Relaxed structures: Ta5MoN6

One point defect at a time was put into Ta5MoN6: N vacancy; Ta vacancy (site 1 of 4); Mo-on-Ta antisite (site 3 of 4). The perfect cell has 36 atoms. Its lattice was held, and the atoms relaxed.

Ta5MoN6 (P-6), relaxed in r2SCAN+D3(BJ):
{"group": "P-6", "cell": {"a": 5.175, "c": 5.783}, "sites": [["Mo", "1a", 0, 0, 0], ["N", "6l", 0.0586, 0.7242, 0.2488], ["Ta", "1b", 0, 0, 0.5], ["Ta", "1c", "1/3", "2/3", 0], ["Ta", "1d", "1/3", "2/3", 0.5], ["Ta", "2i", "2/3", "1/3", 0.2483]]}

A neutral N vacancy in Ta5MoN6 (P-6), 36-atom cell, relaxed in r2SCAN:
35
Lattice="-2.596 -4.4964 5.7995 5.192 0 5.7995 -2.596 4.4964 5.7995" pbc="T T T"
Ta -0.028 0.022 2.932
N -1.023 -1.244 4.345
N 1.553 -0.273 4.361
Ta -2.593 -1.481 5.792
Mo -0.029 -0.044 5.806
Ta -0.043 3.003 5.794
N -3.148 -2.996 7.182
N 4.182 -1.251 7.234
Ta -2.561 1.499 7.241
Ta -0.017 -2.998 7.269
N -1.034 -1.256 7.268
N 1.605 -0.254 7.26
N -0.536 1.489 7.271
Ta 2.621 1.503 7.269
N -1.02 4.241 7.253
Ta -2.647 -1.503 8.7
Ta 2.6 -1.486 8.7
Ta 0.006 -0.007 8.709
Ta 0.004 2.992 8.706
Ta -0.055 -2.998 10.144
N -3.621 -0.256 10.149
N 1.618 -0.215 10.149
Ta -2.605 1.497 10.127
Ta 2.762 1.515 10.128
N 1.601 3.219 10.147
N 2.002 -2.989 10.15
N -1.063 -1.239 10.156
N -0.571 1.499 10.157
Mo -5.18 -0.006 11.587
Mo -0.002 -0.001 11.593
Ta 0.006 2.994 11.599
N 1.58 -0.24 13.027
N -1.009 -1.248 13.06
N -0.582 1.507 13.05
Ta -0.004 0.001 14.495

A neutral N vacancy in Ta5MoN6 (P-6), 36-atom cell, relaxed in PBEsol:
35
Lattice="-2.5835 -4.4747 5.771 5.167 0 5.771 -2.5835 4.4747 5.771" pbc="T T T"
Ta -0.026 0.023 2.913
N -1.018 -1.223 4.327
N 1.538 -0.274 4.343
Ta -2.579 -1.475 5.764
Mo -0.024 -0.043 5.783
Ta -0.037 2.985 5.768
N -3.123 -2.986 7.151
Ta -0.018 -2.984 7.227
N -1.028 -1.239 7.229
N 4.164 -1.236 7.198
N 1.59 -0.258 7.221
Ta -2.548 1.492 7.2
N -0.523 1.478 7.229
Ta 2.608 1.495 7.226
N -1.022 4.213 7.216
Ta -2.629 -1.489 8.652
Ta 2.588 -1.479 8.658
Ta 0.006 -0.007 8.667
Ta 0.002 2.979 8.664
Ta -0.052 -2.984 10.102
N 2.002 -2.98 10.103
N -1.057 -1.225 10.109
N -3.61 -0.266 10.103
N 1.601 -0.217 10.104
Ta -2.596 1.49 10.085
N -0.564 1.488 10.112
Ta 2.74 1.506 10.081
N 1.592 3.211 10.1
Mo -5.154 -0.011 11.53
Mo -0.005 -0.001 11.537
Ta 0.006 2.98 11.543
N -1.008 -1.233 12.99
N 1.566 -0.243 12.958
N -0.573 1.496 12.982
Ta -0.003 0 14.422

A neutral N vacancy in Ta5MoN6 (P-6), 36-atom cell, relaxed in r2SCAN+D3(BJ):
35
Lattice="-2.5874 -4.4816 5.7828 5.1749 0 5.7828 -2.5874 4.4816 5.7828" pbc="T T T"
Ta -0.028 0.024 2.924
N -1.021 -1.238 4.332
N 1.546 -0.274 4.349
Ta -2.584 -1.475 5.776
Mo -0.03 -0.041 5.789
Ta -0.043 2.991 5.777
N -3.136 -2.987 7.161
Ta -0.017 -2.988 7.247
N -1.032 -1.249 7.246
N 4.168 -1.244 7.214
N 1.597 -0.255 7.238
Ta -2.552 1.494 7.222
Ta 2.611 1.498 7.247
N -1.019 4.225 7.233
N -0.532 1.483 7.25
Ta -2.639 -1.5 8.676
Ta 2.591 -1.481 8.675
Ta 0.006 -0.008 8.684
Ta 0.004 2.982 8.681
Ta -0.054 -2.988 10.115
N 1.998 -2.98 10.122
N -1.061 -1.233 10.127
N -3.611 -0.258 10.121
N 1.612 -0.214 10.121
Ta -2.597 1.491 10.098
N -0.567 1.493 10.128
Ta 2.76 1.51 10.099
N 1.596 3.209 10.118
Mo -5.163 -0.006 11.554
Mo -0.002 -0.001 11.56
Ta 0.006 2.985 11.566
N -1.007 -1.242 13.021
N 1.574 -0.241 12.99
N -0.578 1.501 13.012
Ta -0.004 0.001 14.453

A neutral Ta vacancy (site 1 of 4) in Ta5MoN6 (P-6), 36-atom cell, relaxed in r2SCAN:
{"group": "R3", "cell": {"a": 8.993, "c": 17.398}, "sites": [["Mo", "9b", 0.0002, 0.3346, 0.3325], ["N", "9b", 0.2012, 0.4033, 0.5837], ["N", "9b", 0.2016, 0.7974, 0.9168], ["N", "9b", 0.202, 0.7965, 0.2505], ["N", "9b", 0.2032, 0.7966, 0.0838], ["N", "9b", 0.2034, 0.7956, 0.417], ["N", "9b", 0.2044, 0.7955, 0.7481], ["Ta", "3a", 0, 0, 0.0857], ["Ta", "3a", 0, 0, 0.2478], ["Ta", "3a", 0, 0, 0.4178], ["Ta", "3a", 0, 0, 0.5841], ["Ta", "3a", 0, 0, 0.7497], ["Ta", "9b", 0.0031, 0.6684, 0.5005], ["Ta", "9b", 0.0035, 0.3348, 0.5011], ["Ta", "9b", 0.0037, 0.6681, 0.6652]]}

A neutral Ta vacancy (site 1 of 4) in Ta5MoN6 (P-6), 36-atom cell, relaxed in PBEsol:
{"group": "R3", "cell": {"a": 8.949, "c": 17.313}, "sites": [["Mo", "9b", 0.0002, 0.3349, 0.3325], ["N", "9b", 0.2009, 0.4035, 0.5839], ["N", "9b", 0.2017, 0.7983, 0.9169], ["N", "9b", 0.202, 0.7974, 0.2507], ["N", "9b", 0.2025, 0.4057, 0.0835], ["N", "9b", 0.2032, 0.7966, 0.4166], ["N", "9b", 0.2034, 0.4075, 0.7483], ["Ta", "3a", 0, 0, 0.085], ["Ta", "3a", 0, 0, 0.2481], ["Ta", "3a", 0, 0, 0.4175], ["Ta", "3a", 0, 0, 0.5843], ["Ta", "3a", 0, 0, 0.7495], ["Ta", "9b", 0.003, 0.6685, 0.5005], ["Ta", "9b", 0.0032, 0.3345, 0.501], ["Ta", "9b", 0.0035, 0.6681, 0.6654]]}

A neutral Ta vacancy (site 1 of 4) in Ta5MoN6 (P-6), 36-atom cell, relaxed in r2SCAN+D3(BJ):
{"group": "R3", "cell": {"a": 8.963, "c": 17.348}, "sites": [["Mo", "9b", 0.0001, 0.3346, 0.3325], ["N", "9b", 0.2017, 0.7976, 0.9168], ["N", "9b", 0.2017, 0.4043, 0.5837], ["N", "9b", 0.2019, 0.7967, 0.2505], ["N", "9b", 0.2031, 0.7968, 0.0838], ["N", "9b", 0.2033, 0.7958, 0.4169], ["N", "9b", 0.2042, 0.4085, 0.7481], ["Ta", "3a", 0, 0, 0.0855], ["Ta", "3a", 0, 0, 0.2478], ["Ta", "3a", 0, 0, 0.4178], ["Ta", "3a", 0, 0, 0.5841], ["Ta", "3a", 0, 0, 0.7499], ["Ta", "9b", 0.0031, 0.6683, 0.5005], ["Ta", "9b", 0.0036, 0.3348, 0.5011], ["Ta", "9b", 0.0037, 0.668, 0.6652]]}

A neutral Mo-on-Ta antisite (site 3 of 4) in Ta5MoN6 (P-6), 36-atom cell, relaxed in r2SCAN:
{"group": "R3", "cell": {"a": 8.993, "c": 17.398}, "sites": [["Mo", "3a", 0, 0, 0.1668], ["Mo", "3a", 0, 0, 0.3344], ["Mo", "3a", 0, 0, 0.666], ["Mo", "3a", 0, 0, 0.9995], ["N", "9b", 0.2015, 0.4615, 0.0837], ["N", "9b", 0.2016, 0.4628, 0.5837], ["N", "9b", 0.2018, 0.462, 0.2495], ["N", "9b", 0.2019, 0.4633, 0.4162], ["N", "9b", 0.2034, 0.4629, 0.7492], ["N", "9b", 0.2036, 0.463, 0.9176], ["Ta", "3a", 0, 0, 0.4998], ["Ta", "3a", 0, 0, 0.8334], ["Ta", "9b", 0.0002, 0.6673, 0.7499], ["Ta", "9b", 0.0003, 0.3335, 0.3333], ["Ta", "9b", 0.0004, 0.6668, 0.5834], ["Ta", "9b", 0.0038, 0.3349, 0.8333]]}

A neutral Mo-on-Ta antisite (site 3 of 4) in Ta5MoN6 (P-6), 36-atom cell, relaxed in PBEsol:
{"group": "R3", "cell": {"a": 8.949, "c": 17.313}, "sites": [["Mo", "3a", 0, 0, 0.1668], ["Mo", "3a", 0, 0, 0.334], ["Mo", "3a", 0, 0, 0.6661], ["Mo", "3a", 0, 0, 0.9999], ["N", "9b", 0.2018, 0.4628, 0.0834], ["N", "9b", 0.2018, 0.4638, 0.5838], ["N", "9b", 0.2018, 0.4632, 0.2498], ["N", "9b", 0.202, 0.4641, 0.4161], ["N", "9b", 0.2024, 0.0727, 0.2507], ["N", "9b", 0.2024, 0.0726, 0.0828], ["Ta", "3a", 0, 0, 0.4998], ["Ta", "3a", 0, 0, 0.8334], ["Ta", "9b", 0.0001, 0.3334, 0.3333], ["Ta", "9b", 0.0002, 0.6667, 0.5835], ["Ta", "9b", 0.0002, 0.6663, 0.4165], ["Ta", "9b", 0.0032, 0.3348, 0.8333]]}

A neutral Mo-on-Ta antisite (site 3 of 4) in Ta5MoN6 (P-6), 36-atom cell, relaxed in r2SCAN+D3(BJ):
{"group": "R3", "cell": {"a": 8.963, "c": 17.348}, "sites": [["Mo", "3a", 0, 0, 0.1668], ["Mo", "3a", 0, 0, 0.3345], ["Mo", "3a", 0, 0, 0.666], ["Mo", "3a", 0, 0, 0.9995], ["N", "9b", 0.2015, 0.4617, 0.0837], ["N", "9b", 0.2015, 0.463, 0.5837], ["N", "9b", 0.2017, 0.4622, 0.2495], ["N", "9b", 0.2018, 0.4635, 0.4162], ["N", "9b", 0.2033, 0.0736, 0.251], ["N", "9b", 0.2034, 0.4632, 0.7492], ["Ta", "3a", 0, 0, 0.4998], ["Ta", "3a", 0, 0, 0.8334], ["Ta", "9b", 0.0002, 0.6673, 0.7499], ["Ta", "9b", 0.0003, 0.3334, 0.3333], ["Ta", "9b", 0.0004, 0.6668, 0.5834], ["Ta", "9b", 0.0038, 0.3349, 0.8333]]}
